Computed properties of CsAg3F6 (Cmmm)

CsAg3F6 was built from KAg3Cl6 (Cmmm) by replacing Cl by F, then replacing K by Cs.

Method
The geometry is from r2SCAN (VASP, 520 eV cutoff) under symmetry constraints. Values from PBEsol (VASP), the machine-learned potential SevenNet-l3i5 and SOGGA (VASP) follow a separate relaxation.

Computing times, on virtual CPUs of a shared Intel Xeon server
Method | k-points | One run
r2SCAN (VASP) | 5×5×8 | not given
r2SCAN (GPAW) | 5×5×8 | 4.4 min on 8 CPUs
PBEsol (VASP) | 5×5×8 | not given
SOGGA (VASP) | 5×5×8 | not given
r2SCAN+D3(BJ) (VASP) | 5×5×8 | not given
SevenNet-l3i5 | n/a | under 1 s on 1 CPU
One run is the wall time to compute the 10-atom cell from scratch, at fixed geometry with those k-points, plus any analysis of its bands, orbitals and charges, which differs between methods.

A machine-learned potential finds that this structure, once disturbed, distorts and gains at least 21 meV per atom. Relaxed with r2SCAN (GPAW) in place of r2SCAN (VASP), this cell has proportions that differ by 2%, so its geometry is uncertain. SOGGA is a GGA for solids, which keeps the gradient expansion to second order. The density of states is a broadened average over interpolated bands, and can be 20% or more from the value at the Fermi level itself.

Structure
The crystal is orthorhombic (Cmmm). Its primitive cell in fractional coordinates:
a, b, c = 7.16, 7.16, 3.637 Å; α, β, γ = 90°, 90°, 110.29°
F 0.8003 0.1997 0.5
F 0.1997 0.8003 0.5
F 0.8084 0.5563 0
F 0.1916 0.4437 0
F 0.5563 0.8084 0
F 0.4437 0.1916 0
Cs 0 0 0
Ag 0.5 0.5 0
Ag 0 0.5 0.5
Ag 0.5 0 0.5

Properties
Method | Formation energy (eV/atom) | Volume per atom (Å³) | Density of states at E_F (states/eV per atom)
r2SCAN | −1.633 | 17.48 | 0.40
PBEsol | −1.428 | 17.24 | 0.40
SevenNet-l3i5 | −1.495 | 18.80 | n/a
SOGGA | −1.383 | 17.18 | 0.40

It has no band gap in r2SCAN, and the states at the Fermi level are mainly Ag d and F p. The hybrid HSE06 in the program VASP has no result, as it failed a test of convergence.

Stability
At 0 K, SevenNet-l3i5 finds it unstable, with imaginary vibration at the zone centre (down to 83i cm⁻¹).